Relaxed structures: Ag3In

In Ag3In, a fraction x of the Ag atoms was replaced by Au. Every composition used one cell of 16 atoms with 12 of these sites, and the atoms and the lattice relaxed.

Ag3In (Fmmm), relaxed in r2SCAN (VASP):
{"group": "Fmmm", "cell": {"a": 5.949, "b": 5.951, "c": 16.594}, "sites": [["Ag", "8e", 0.25, 0.25, 0], ["Ag", "8f", 0.25, 0.25, 0.25], ["Ag", "8i", 0, 0, 0.3767], ["In", "8i", 0, 0, 0.1266]]}

Ag3In (Fmmm), relaxed in PBEsol (VASP):
{"group": "Fmmm", "cell": {"a": 5.876, "b": 5.879, "c": 16.407}, "sites": [["Ag", "8e", 0.25, 0.25, 0], ["Ag", "8f", 0.25, 0.25, 0.25], ["Ag", "8i", 0, 0, 0.1233], ["In", "8i", 0, 0, 0.3735]]}

Ag2AuIn (Imm2), relaxed in r2SCAN (VASP):
{"group": "Imm2", "cell": {"a": 4.253, "b": 4.341, "c": 15.936}, "sites": [["Ag", "2a", 0, 0, 0.5016], ["Ag", "2a", 0, 0, 0.748], ["Ag", "2b", 0, 0.5, 0.1228], ["Ag", "2b", 0, 0.5, 0.8771], ["Au", "2a", 0, 0, 0.2519], ["Au", "2a", 0, 0, 0.9982], ["In", "2b", 0, 0.5, 0.3732], ["In", "2b", 0, 0.5, 0.627]]}

Ag2AuIn (started in Imm2), relaxed in PBEsol (VASP):
{"group": "C2", "cell": {"a": 5.991, "b": 15.839, "c": 4.203, "beta": 134.54}, "sites": [["Ag", "2a", 0, 0.7515, 0], ["Ag", "2a", 0, 0.9988, 0], ["Ag", "2b", 0, 0.123, 0.5], ["Ag", "2b", 0, 0.8771, 0.5], ["Au", "2a", 0, 0.2485, 0], ["Au", "2a", 0, 0.5013, 0], ["In", "2b", 0, 0.3731, 0.5], ["In", "2b", 0, 0.6267, 0.5]]}

Ag3Au3In2 (C2), relaxed in PBEsol (VASP):
{"group": "C2", "cell": {"a": 5.911, "b": 16.293, "c": 5.907, "beta": 90.71}, "sites": [["Ag", "2a", 0, 0.1238, 0], ["Ag", "2b", 0, 0.3762, 0.5], ["Ag", "4c", 0.2484, 0.7489, 0.7499], ["Ag", "4c", 0.2494, 0.001, 0.2498], ["Au", "2a", 0, 0.8772, 0], ["Au", "2b", 0, 0.6224, 0.5], ["Au", "4c", 0.2478, 0.2513, 0.75], ["Au", "4c", 0.2496, 0.4988, 0.25], ["In", "2a", 0, 0.373, 0], ["In", "2a", 0, 0.6264, 0], ["In", "2b", 0, 0.1273, 0.5], ["In", "2b", 0, 0.8738, 0.5]]}

AgAu5In2 (C2), relaxed in PBEsol (VASP):
{"group": "C2", "cell": {"a": 5.907, "b": 16.594, "c": 5.826, "beta": 90.51}, "sites": [["Ag", "2a", 0, 0.4995, 0], ["Ag", "2b", 0, 0.7508, 0.5], ["Au", "2a", 0, 0.0009, 0], ["Au", "2a", 0, 0.2497, 0], ["Au", "2a", 0, 0.7504, 0], ["Au", "2b", 0, 0.2489, 0.5], ["Au", "2b", 0, 0.5003, 0.5], ["Au", "2b", 0, 0.9995, 0.5], ["Au", "4c", 0.2428, 0.6268, 0.7523], ["Au", "4c", 0.2485, 0.3732, 0.2479], ["In", "4c", 0.2459, 0.1233, 0.748], ["In", "4c", 0.2495, 0.8767, 0.2517]]}

Au3In (Fmmm), relaxed in r2SCAN (VASP):
{"group": "Fmmm", "cell": {"a": 6.067, "b": 6.073, "c": 16.002}, "sites": [["Au", "8e", 0.25, 0.25, 0], ["Au", "8f", 0.25, 0.25, 0.25], ["Au", "8i", 0, 0, 0.1227], ["In", "8i", 0, 0, 0.3727]]}

Au3In (Fmmm), relaxed in PBEsol (VASP):
{"group": "Fmmm", "cell": {"a": 6.002, "b": 6.007, "c": 15.883}, "sites": [["Au", "8e", 0.25, 0.25, 0], ["Au", "8f", 0.25, 0.25, 0.25], ["Au", "8i", 0, 0, 0.1227], ["In", "8i", 0, 0, 0.3728]]}
